Relaxed structures: Li3BrI2

In Li3BrI2, one I atom in 18 was replaced by Se or Te. All runs used one cell of 54 atoms, in which the atoms and the lattice relaxed.

Se substituting for I in Li3BrI2 (Imm2), 1 in 18, spin-polarized, relaxed in HSE06:
54
Lattice="-6.5195 -6.6022 9.35 6.5195 -6.6022 9.35 -6.5195 6.6094 9.3549" pbc="T T T"
I 0.012 -2.171 4.507
Br -2.173 0.022 7.545
I -2.173 -4.442 7.604
I 2.172 -4.422 7.651
Li -2.173 -2.047 9.009
Li -2.173 2.061 9.053
Li -6.514 -6.583 9.382
Li 2.168 -6.583 9.382
Br -4.286 -6.611 10.707
Br -0.06 -6.611 10.707
I -4.303 -2.169 10.739
I -0.043 -2.169 10.739
I -4.333 2.179 10.747
Br 4.346 -6.582 10.771
Li -4.064 -4.539 12.132
Li -0.282 -4.539 12.131
Li 4.346 -4.54 12.278
Li -8.693 0.008 12.49
Li -4.317 0.006 12.47
Li -0.03 0.006 12.47
I -6.315 -4.44 13.822
I 1.969 -4.44 13.822
Br -6.498 0.003 13.838
I 2.161 -8.773 13.857
I -2.173 -8.742 13.896
Br -2.173 0.003 13.872
Se -2.173 -4.386 14.08
Li -6.462 -2.076 15.285
Li -2.173 -2.139 15.29
Li -6.501 2.072 15.303
Li -2.173 2.085 15.323
Li -6.474 -6.598 15.575
Li 2.127 -6.598 15.575
Li -2.173 -6.48 15.557
I -8.693 -2.22 16.889
I 0.001 -11.024 17.001
Br -4.34 -6.602 16.986
Br -0.007 -6.602 16.986
I -4.339 -2.15 17.013
I -0.007 -2.15 17.013
Li -4.345 -4.524 18.432
Li -0.001 -4.524 18.432
Li -4.339 -8.67 18.454
Li -0.007 -8.67 18.454
Li -8.693 -0.057 18.612
I -6.533 -4.423 20.097
I -2.173 -4.431 20.115
I -2.173 -8.794 20.157
Li -10.837 -2.063 21.549
Li -6.548 -2.063 21.549
Li -2.173 -2.068 21.552
Br -4.367 -6.599 23.188
Li -4.404 -8.679 24.635
Li -4.365 -4.53 24.653

Se substituting for I in Li3BrI2 (Imm2), 1 in 18, spin-polarized, relaxed in PBEsol:
54
Lattice="-6.4107 -6.5415 9.2767 6.4107 -6.5415 9.2767 -6.4107 6.5423 9.2772" pbc="T T T"
I 0.02 -2.153 4.478
Br -2.137 0.029 7.442
I -2.137 -4.408 7.541
I 2.144 -4.377 7.608
Li -2.137 -2.019 8.9
Li -2.137 2.032 8.956
Li -6.416 -6.505 9.332
Li 2.142 -6.505 9.332
Br -4.203 -6.553 10.599
Br -0.071 -6.553 10.599
I -4.228 -2.144 10.64
I -0.046 -2.144 10.64
Br 4.274 -6.504 10.734
I -4.259 2.165 10.651
Li -3.889 -4.498 12.004
Li -0.385 -4.498 12.004
Li 4.274 -4.521 12.277
Li -4.234 0.008 12.349
Li -0.04 0.008 12.349
Li -8.548 0.001 12.413
I -6.086 -4.407 13.733
I 1.812 -4.407 13.733
Br -6.372 0.001 13.723
I -2.137 -8.663 13.797
I 2.117 -8.695 13.755
Br -2.137 0.003 13.756
Se -2.137 -4.34 13.939
Li -2.137 -2.132 15.133
Li -6.308 -2.054 15.154
Li -6.38 2.047 15.177
Li -2.137 2.06 15.192
Li -2.137 -6.398 15.402
Li -6.328 -6.552 15.463
Li 2.054 -6.552 15.463
I -8.548 -2.235 16.698
I -0.007 -10.918 16.885
Br -4.236 -6.557 16.87
Br -0.038 -6.557 16.87
I -4.242 -2.12 16.903
I -0.031 -2.12 16.903
Li -4.239 -8.597 18.33
Li -0.035 -8.597 18.33
Li -4.263 -4.486 18.277
Li -0.011 -4.486 18.277
Li -8.548 -0.097 18.417
I -6.426 -4.376 19.928
I -2.137 -4.407 19.976
I -2.137 -8.755 20.074
Li -2.137 -2.065 21.381
Li -10.649 -2.039 21.363
Li -6.447 -2.039 21.363
Br -4.313 -6.54 22.999
Li -4.376 -8.595 24.431
Li -4.305 -4.495 24.454

Se substituting for I in Li3BrI2 (Imm2), 1 in 18, spin-polarized, relaxed in r2SCAN:
54
Lattice="-6.5167 -6.6077 9.3481 6.5167 -6.6077 9.3481 -6.5167 6.6135 9.352" pbc="T T T"
I 0.013 -2.173 4.507
Br -2.172 0.022 7.535
I -2.172 -4.451 7.602
I 2.174 -4.425 7.653
Li -2.172 -2.048 8.998
Li -2.172 2.059 9.045
Li -6.513 -6.583 9.39
Li 2.168 -6.583 9.39
Br -4.282 -6.617 10.699
Br -0.063 -6.617 10.699
I -4.302 -2.168 10.735
I -0.043 -2.168 10.735
I -4.331 2.181 10.74
Br 4.344 -6.586 10.778
Li -4.029 -4.543 12.127
Li -0.315 -4.543 12.127
Li 4.344 -4.552 12.295
Li -8.689 0.007 12.498
Li -4.313 0.007 12.466
Li -0.031 0.007 12.466
I -6.285 -4.45 13.825
I 1.94 -4.45 13.825
Br -6.491 0.003 13.834
I 2.159 -8.781 13.856
I -2.172 -8.744 13.893
Br -2.172 0.006 13.867
Se -2.172 -4.387 14.066
Li -6.45 -2.077 15.278
Li -2.172 -2.142 15.274
Li -6.496 2.072 15.298
Li -2.172 2.089 15.313
Li -2.172 -6.476 15.548
Li -6.463 -6.61 15.58
Li 2.119 -6.61 15.58
I -8.689 -2.229 16.871
I -0.001 -11.033 17.001
Br -4.329 -6.611 16.986
Br -0.016 -6.611 16.986
I -4.331 -2.146 17.013
I -0.013 -2.146 17.013
Li -4.34 -4.528 18.422
Li -0.004 -4.528 18.422
Li -4.33 -8.677 18.454
Li -0.014 -8.677 18.454
Li -8.689 -0.067 18.601
I -6.53 -4.427 20.088
I -2.172 -4.442 20.113
I -2.172 -8.809 20.171
Li -10.832 -2.064 21.537
Li -6.546 -2.064 21.537
Li -2.172 -2.075 21.545
Br -4.37 -6.605 23.182
Li -4.412 -8.684 24.626
Li -4.366 -4.536 24.646

Te substituting for I in Li3BrI2 (Imm2), 1 in 18, spin-polarized, relaxed in HSE06:
54
Lattice="-6.5297 -6.6298 9.3751 6.5297 -6.6298 9.3751 -6.5297 6.6386 9.3813" pbc="T T T"
I 0.011 -2.187 4.52
I -2.177 -4.46 7.63
Br -2.177 0.026 7.56
I 2.174 -4.441 7.682
Li -2.177 -2.049 9.024
Li -2.177 2.072 9.071
Li -6.531 -6.61 9.41
Li 2.178 -6.61 9.41
Br -4.307 -6.666 10.712
Br -0.047 -6.666 10.712
Br 4.353 -6.61 10.808
I -4.313 -2.149 10.754
I -0.04 -2.149 10.754
I -4.342 2.192 10.768
Li -4.173 -4.557 12.063
Li -0.18 -4.557 12.063
Li 4.353 -4.559 12.313
Li -8.706 0.011 12.522
Li -4.326 0.022 12.503
Li -0.027 0.022 12.503
I -2.177 -8.818 13.925
I 2.166 -8.817 13.895
I -6.342 -4.459 13.858
I 1.989 -4.459 13.858
Br -6.509 0.008 13.879
Br -2.177 0.057 13.908
Te -2.177 -4.394 14.135
Li -6.473 -2.081 15.321
Li -2.177 -1.986 15.427
Li -6.511 2.081 15.35
Li -2.177 2.107 15.381
Li -6.486 -6.633 15.61
Li 2.133 -6.633 15.61
Li -2.177 -6.655 15.689
I -8.706 -2.23 16.927
I 0.002 -11.07 17.057
Br -4.368 -6.653 17.056
Br 0.014 -6.653 17.056
I -4.369 -2.143 17.085
I 0.016 -2.143 17.085
Li -4.348 -8.716 18.517
Li -0.005 -8.716 18.517
Li -4.348 -4.547 18.476
Li -0.005 -4.547 18.476
Li -8.706 -0.062 18.655
I -6.541 -4.438 20.143
I -2.177 -8.832 20.218
I -2.177 -4.45 20.167
Li -10.859 -2.078 21.606
Li -6.554 -2.078 21.606
Li -2.177 -2.08 21.609
Br -4.374 -6.622 23.254
Li -4.41 -8.711 24.696
Li -4.372 -4.549 24.725

Te substituting for I in Li3BrI2 (Imm2), 1 in 18, spin-polarized, relaxed in PBEsol:
54
Lattice="-6.429 -6.5703 9.2912 6.429 -6.5703 9.2912 -6.429 6.5761 9.2953" pbc="T T T"
I 0.015 -2.171 4.486
Br -2.143 0.034 7.453
I -2.143 -4.426 7.563
I 2.144 -4.397 7.631
Li -2.143 -2.02 8.906
Li -2.143 2.046 8.968
Li -6.439 -6.536 9.349
Li 2.153 -6.536 9.349
Br -4.224 -6.614 10.595
Br -0.062 -6.614 10.595
I -4.237 -2.12 10.65
I -0.049 -2.12 10.65
Br 4.286 -6.536 10.75
I -4.274 2.178 10.663
Li -4.01 -4.516 11.924
Li -0.276 -4.516 11.924
Li 4.286 -4.535 12.282
Li -8.572 0.007 12.427
Li -4.253 0.028 12.375
Li -0.033 0.028 12.375
I -6.141 -4.428 13.74
I 1.855 -4.428 13.74
Br -6.395 0.008 13.749
I -2.143 -8.737 13.807
I 2.127 -8.741 13.777
Br -2.143 0.071 13.775
Te -2.143 -4.341 14.014
Li -6.335 -2.065 15.167
Li -6.401 2.058 15.209
Li -2.143 2.092 15.244
Li -2.143 -1.95 15.275
Li -6.358 -6.581 15.472
Li -2.143 -6.59 15.536
Li 2.072 -6.581 15.472
I -8.572 -2.242 16.722
I -0.001 -10.967 16.922
Br -4.283 -6.607 16.918
Br -0.003 -6.607 16.918
I -4.288 -2.113 16.954
I 0.002 -2.113 16.954
Li -4.272 -4.507 18.299
Li -0.014 -4.507 18.299
Li -4.262 -8.644 18.372
Li -0.024 -8.644 18.372
Li -8.572 -0.101 18.441
I -6.441 -4.392 19.954
I -2.143 -4.423 20.001
I -2.143 -8.784 20.098
Li -10.687 -2.056 21.4
Li -6.457 -2.056 21.4
Li -2.143 -2.074 21.413
Br -4.32 -6.562 23.041
Li -4.38 -8.636 24.458
Li -4.314 -4.513 24.5

Te substituting for I in Li3BrI2 (Imm2), 1 in 18, spin-polarized, relaxed in r2SCAN:
54
Lattice="-6.5314 -6.6367 9.3684 6.5314 -6.6367 9.3684 -6.5314 6.6454 9.3746" pbc="T T T"
I 0.011 -2.189 4.518
Br -2.177 0.027 7.548
I -2.177 -4.469 7.626
I 2.176 -4.445 7.681
Li -2.177 -2.05 9.01
Li -2.177 2.073 9.059
Li -6.535 -6.612 9.414
Li 2.181 -6.612 9.414
Br -4.305 -6.675 10.7
Br -0.049 -6.675 10.7
I -4.314 -2.146 10.745
I -0.04 -2.146 10.745
Br 4.354 -6.615 10.808
I -4.344 2.194 10.757
Li -4.151 -4.564 12.05
Li -0.203 -4.564 12.05
Li 4.354 -4.569 12.32
Li -8.708 0.011 12.521
Li -4.326 0.024 12.495
Li -0.028 0.024 12.495
I -2.177 -8.827 13.915
I 2.166 -8.826 13.886
I -6.326 -4.468 13.85
I 1.972 -4.468 13.85
Br -6.507 0.009 13.868
Br -2.177 0.062 13.897
Te -2.177 -4.396 14.12
Li -6.467 -2.082 15.305
Li -6.511 2.082 15.338
Li -2.177 -1.983 15.411
Li -2.177 2.11 15.371
Li -6.483 -6.643 15.605
Li 2.129 -6.643 15.605
Li -2.177 -6.661 15.675
I -8.708 -2.236 16.904
I 0.001 -11.082 17.049
Br -4.364 -6.664 17.045
Br 0.01 -6.664 17.045
I -4.367 -2.138 17.077
I 0.013 -2.138 17.077
Li -4.344 -8.724 18.508
Li -0.01 -8.724 18.508
Li -4.347 -4.552 18.456
Li -0.008 -4.552 18.456
Li -8.708 -0.07 18.637
I -6.542 -4.443 20.126
I -2.177 -8.845 20.217
I -2.177 -4.46 20.153
Li -10.862 -2.079 21.586
Li -6.555 -2.079 21.586
Li -2.177 -2.086 21.59
Br -4.378 -6.627 23.236
Li -4.419 -8.719 24.673
Li -4.375 -4.554 24.706
